Relaxed structures: SnGeO4

In SnGeO4, a fraction x of the Ge atoms was replaced by Si. Every composition used one cell of 12 atoms with 2 of these sites, and the atoms and the lattice relaxed.

Sn2SiGeO8 (Immm), relaxed in r2SCAN (VASP):
{"group": "Immm", "cell": {"a": 6.002, "b": 6.352, "c": 6.481}, "sites": [["Ge", "2b", 0, 0.5, 0.5], ["O", "4g", 0, 0.2841, 0], ["O", "4h", 0, 0.2115, 0.5], ["O", "8m", 0.2371, 0, 0.18], ["Si", "2a", 0, 0, 0], ["Sn", "4f", 0.2494, 0.5, 0]]}
